Computed properties of Pt3PdSi2 (Amm2)

The starting structure is that of PdNiSi (P-62m), with half of the Pd replaced by Pt and Ni replaced by Pt in one ordered arrangement.

The geometry is from PBEsol (VASP, 450 eV cutoff) under symmetry constraints. Values from the machine-learned potential MACE-MPA-0 follow a separate relaxation.

Computing times, on virtual CPUs of a shared server
Method | k-points | One run
PBEsol (VASP) | 5×6×6 | 2.9 min on 4 CPUs
r2SCAN (VASP) | 5×6×6 | 3.3 min on 8 CPUs
MACE-MPA-0 | n/a | under 1 s on 1 CPU
One run is the wall time to compute the 18-atom cell from scratch, at fixed geometry with those k-points, plus any analysis of its bands, orbitals and charges, which differs between methods.

The density of states is a broadened average over interpolated bands, and can be 20% or more from the value at the Fermi level itself.

The crystal is orthorhombic (Amm2). Its primitive cell in fractional coordinates:
a, b, c = 7.167, 6.437, 6.437 Å; α, β, γ = 120.06°, 90°, 90°
Si 0.7479 0.6664 0.333
Si 0.7479 0.333 0.6664
Si 0.5 0.0029 0.0029
Si 0.2521 0.6664 0.333
Si 0.2521 0.333 0.6664
Si 0 0.9966 0.9966
Pd 0.5 0.6087 0.6087
Pd 0 0.9918 0.3872
Pd 0 0.3872 0.9918
Pt 0.7562 0.2694 0.2694
Pt 0.7478 0.9998 0.7299
Pt 0.7478 0.7299 0.9998
Pt 0.5 0.0108 0.3932
Pt 0.5 0.3932 0.0108
Pt 0.2438 0.2694 0.2694
Pt 0.2522 0.9998 0.7299
Pt 0.2522 0.7299 0.9998
Pt 0 0.6118 0.6118

Property | PBEsol | MACE-MPA-0
Formation energy (eV/atom) | −0.724 | −0.668
Volume per atom (Å³) | 14.28 | 14.82
Density of states within 0.4 eV of E_F (states/eV per atom) | 0.18 | n/a

It has no band gap in PBEsol.

At 0 K, MACE-MPA-0 finds a vibration that is very soft or unstable.